Computed properties of TiMoRu2 (P4/mmm)

The starting structure is that of TaRu (P4/mmm), with Ta replaced by equal parts of Ti and Mo in one ordered arrangement.

How was it computed?
We optimised the atoms and lattice with plane-wave PBEsol in GPAW, keeping the symmetry. We then ran r2SCAN (Quantum ESPRESSO) on the result. For comparison we relaxed it with the machine-learned potential MACE-MPA-0 and PBE (VASP).

Computing times, on virtual CPUs of a shared server
Method | k-points | One run
PBEsol (GPAW) | 14×14×6 | 2 min on 2 CPUs
PBE (VASP) | 14×14×6 | not given
r2SCAN (Quantum ESPRESSO) | 14×14×6 | not given
MACE-MPA-0 | n/a | under 1 s on 1 CPU
One run is the wall time to compute the 4-atom cell from scratch, at fixed geometry with those k-points, plus any analysis of its bands, orbitals and charges, which differs between methods.

A machine-learned potential finds that this structure, once disturbed, distorts and gains at least 17 meV per atom. The density of states is a broadened average over interpolated bands, and can be 20% or more from the value at the Fermi level itself. The Fermi velocity is from interpolated bands, which at times puts it 10 to 20% too low.

Where are the atoms?
The crystal is tetragonal (P4/mmm). Its primitive cell in POSCAR format:
TiMoRu2
1.0
2.9523 0 0
0 2.9523 0
0 0 6.5433
Ti Mo Ru
1 1 2
Direct
0.5 0.5 0.5
0.5 0.5 0
0 0 0.7333
0 0 0.2667

What does the calculation predict?
Property | PBEsol | MACE-MPA-0 | r2SCAN | PBE
Formation energy (eV/atom) | −0.257 | −0.291 | n/a | −0.259
Volume per atom (Å³) | 14.26 | 14.53 | n/a | 14.70
Bulk modulus (GPa) | n/a | 261 | n/a | n/a
Density of states at E_F (states/eV per atom) | 0.76 | n/a | 0.68 | 0.79
Mean Fermi velocity (10⁵ m/s) | 4.4 | n/a | 4.7 | 4.2

It has no band gap in PBEsol, and the states at the Fermi level are mainly Ru d and Mo d.

What is known of its stability?
At 0 K, MACE-MPA-0 finds no imaginary vibration in a supercell of 16 atoms.